Relaxed structures: Ag3Zn3CdSn

Biaxial strain was applied to Ag3Zn3CdSn in the (100) plane. Positive strain is tensile. Indices refer to the conventional cell of the ordered crystal (Pmm2). The atoms and the rest of the lattice relaxed, so that the only stress is the imposed one.

Ag3Zn3CdSn (Pmm2), relaxed in PBEsol:
{"group": "Pmm2", "cell": {"a": 3.098, "b": 8.505, "c": 5.414}, "sites": [["Ag", "1d", 0.5, 0.5, 0.5183], ["Ag", "2g", 0, 0.272, 0.2552], ["Cd", "1a", 0, 0, 0.9565], ["Sn", "1c", 0.5, 0, 0.4697], ["Zn", "1d", 0.5, 0.5, 0.0245], ["Zn", "2g", 0, 0.2952, 0.7603]]}

Ag3Zn3CdSn (Pmm2), -1.6% biaxial strain in the (100) plane, relaxed in PBEsol:
{"group": "Pmm2", "cell": {"a": 3.201, "b": 8.365, "c": 5.327}, "sites": [["Ag", "1d", 0.5, 0.5, 0.5181], ["Ag", "2g", 0, 0.2736, 0.2568], ["Cd", "1a", 0, 0, 0.9559], ["Sn", "1c", 0.5, 0, 0.469], ["Zn", "1d", 0.5, 0.5, 0.0225], ["Zn", "2g", 0, 0.2974, 0.7604]]}

Ag3Zn3CdSn (Pmm2), -0.8% biaxial strain in the (100) plane, relaxed in PBEsol:
{"group": "Pmm2", "cell": {"a": 3.146, "b": 8.433, "c": 5.371}, "sites": [["Ag", "1d", 0.5, 0.5, 0.5184], ["Ag", "2g", 0, 0.2728, 0.2559], ["Cd", "1a", 0, 0, 0.9566], ["Sn", "1c", 0.5, 0, 0.4697], ["Zn", "1d", 0.5, 0.5, 0.0234], ["Zn", "2g", 0, 0.2959, 0.76]]}

Ag3Zn3CdSn (Pmm2), +0.8% biaxial strain in the (100) plane, relaxed in PBEsol:
{"group": "Pmm2", "cell": {"a": 3.057, "b": 8.569, "c": 5.457}, "sites": [["Ag", "1d", 0.5, 0.5, 0.5184], ["Ag", "2g", 0, 0.2716, 0.2544], ["Cd", "1a", 0, 0, 0.9567], ["Sn", "1c", 0.5, 0, 0.4696], ["Zn", "1d", 0.5, 0.5, 0.0255], ["Zn", "2g", 0, 0.2943, 0.7605]]}

Ag3Zn3CdSn (Pmm2), +1.6% biaxial strain in the (100) plane, relaxed in PBEsol:
{"group": "Pmm2", "cell": {"a": 3.02, "b": 8.637, "c": 5.501}, "sites": [["Ag", "1d", 0.5, 0.5, 0.5185], ["Ag", "2g", 0, 0.2714, 0.2535], ["Cd", "1a", 0, 0, 0.9571], ["Sn", "1c", 0.5, 0, 0.4696], ["Zn", "1d", 0.5, 0.5, 0.0261], ["Zn", "2g", 0, 0.2934, 0.7608]]}

Ag3Zn3CdSn (Pmm2), +1.6% biaxial strain in the (100) plane, other dimensions held, relaxed in PBEsol:
{"group": "Pmm2", "cell": {"a": 3.1, "b": 8.637, "c": 5.501}, "sites": [["Ag", "1d", 0.5, 0.5, 0.5189], ["Ag", "2g", 0, 0.2726, 0.2547], ["Cd", "1a", 0, 0, 0.9552], ["Sn", "1c", 0.5, 0, 0.467], ["Zn", "1d", 0.5, 0.5, 0.0271], ["Zn", "2g", 0, 0.2962, 0.7612]]}
